Relaxed structures: Pb2RuNbO6

Biaxial strain was applied to Pb2RuNbO6 in the (001) plane. Positive strain is tensile. The atoms and the rest of the lattice relaxed, so that the only stress is the imposed one.

Pb2RuNbO6 (P4/mmm), -2% biaxial strain in the (001) plane, spin-polarized, relaxed in PBE (VASP):
{"group": "P4/mmm", "cell": {"a": 3.972, "c": 8.125}, "sites": [["Nb", "1a", 0, 0, 0], ["O", "2e", 0, 0.5, 0.5], ["O", "2f", 0, 0.5, 0], ["O", "2g", 0, 0, 0.246], ["Pb", "2h", 0.5, 0.5, 0.2762], ["Ru", "1b", 0, 0, 0.5]]}

Pb2RuNbO6 (P4/mmm), -1% biaxial strain in the (001) plane, spin-polarized, relaxed in PBE (VASP):
{"group": "P4/mmm", "cell": {"a": 4.012, "c": 8.071}, "sites": [["Nb", "1a", 0, 0, 0], ["O", "2e", 0, 0.5, 0.5], ["O", "2f", 0, 0.5, 0], ["O", "2g", 0, 0, 0.2459], ["Pb", "2h", 0.5, 0.5, 0.2761], ["Ru", "1b", 0, 0, 0.5]]}

Pb2RuNbO6 (P4/mmm), +1% biaxial strain in the (001) plane, spin-polarized, relaxed in PBE (VASP):
{"group": "P4/mmm", "cell": {"a": 4.093, "c": 7.972}, "sites": [["Nb", "1a", 0, 0, 0], ["O", "2e", 0, 0.5, 0.5], ["O", "2f", 0, 0.5, 0], ["O", "2g", 0, 0, 0.2458], ["Pb", "2h", 0.5, 0.5, 0.2756], ["Ru", "1b", 0, 0, 0.5]]}

Pb2RuNbO6 (P4/mmm), +2% biaxial strain in the (001) plane, spin-polarized, relaxed in PBE (VASP):
{"group": "P4/mmm", "cell": {"a": 4.134, "c": 7.927}, "sites": [["Nb", "1a", 0, 0, 0], ["O", "2e", 0, 0.5, 0.5], ["O", "2f", 0, 0.5, 0], ["O", "2g", 0, 0, 0.2458], ["Pb", "2h", 0.5, 0.5, 0.2755], ["Ru", "1b", 0, 0, 0.5]]}

Pb2RuNbO6 (P4/mmm), +2% biaxial strain in the (001) plane, other dimensions held, spin-polarized, relaxed in PBE (VASP):
{"group": "P4/mmm", "cell": {"a": 4.134, "c": 8.02}, "sites": [["Nb", "1a", 0, 0, 0], ["O", "2e", 0, 0.5, 0.5], ["O", "2f", 0, 0.5, 0], ["O", "2g", 0, 0, 0.2452], ["Pb", "2h", 0.5, 0.5, 0.2768], ["Ru", "1b", 0, 0, 0.5]]}
